Tl2Na2OBr2 (I4/mmm)

Tl2Na2OBr2 was built from Rb2Na2OBr2 (I4/mmm; itself made from Na4OBr2 by substitution) by replacing Rb by Tl.

We optimised the atoms and lattice with plane-wave PBE+D3(BJ) in VASP, keeping the symmetry. We then ran the hybrid HSE06@PBE (GPAW), r2SCAN+D4 (VASP) and LDA (GPAW) on the result.

Computing times, on virtual CPUs of a shared server
Method | k-points | One run
PBE+D3(BJ) (VASP) | 5×5×5 | not given
LDA (GPAW) | 5×5×5 | 4 min on 2 CPUs
r2SCAN+D4 (VASP) | 5×5×5 | not given
HSE06@PBE (GPAW) | 3×3×3 | 2.9 min on 4 CPUs
One run is the wall time to compute the 7-atom cell from scratch, at fixed geometry with those k-points, plus any analysis of its bands, orbitals and charges, which differs between methods.

A machine-learned potential finds that this structure, once disturbed, distorts and gains at least 132 meV per atom. Spin-orbit coupling is left out of the properties listed below, though the crystal holds Tl. The formation energy's elemental references include the Br2 molecule.

The crystal is tetragonal (I4/mmm). Its primitive cell in extended XYZ format, in Å:
7
Lattice="0 -5.2558 0 -5.2558 0 0 2.6279 -2.6279 -7.3094" pbc="T T T"
O 0 0 0
Na -2.628 -2.628 -5.072
Na 0 -5.256 -2.238
Br -2.628 -2.628 -2.292
Br 0 -5.256 -5.018
Tl 0 -2.628 0
Tl -2.628 0 0

Band gap (eV): PBE+D3(BJ) gives 0.64, HSE06@PBE gives 1.46, r2SCAN+D4 gives 0.86, LDA gives 0.53
Formation energy (eV/atom): PBE+D3(BJ) gives −1.064
Volume per atom (Å³): PBE+D3(BJ) gives 28.85
Harmonic-mean electron mass (m_e): PBE+D3(BJ) gives 0.609
Harmonic-mean hole mass (m_e): PBE+D3(BJ) gives 0.55

In PBE+D3(BJ) the gap is indirect; the valence edge is mainly O p; the conduction edge is mainly O p and Tl p.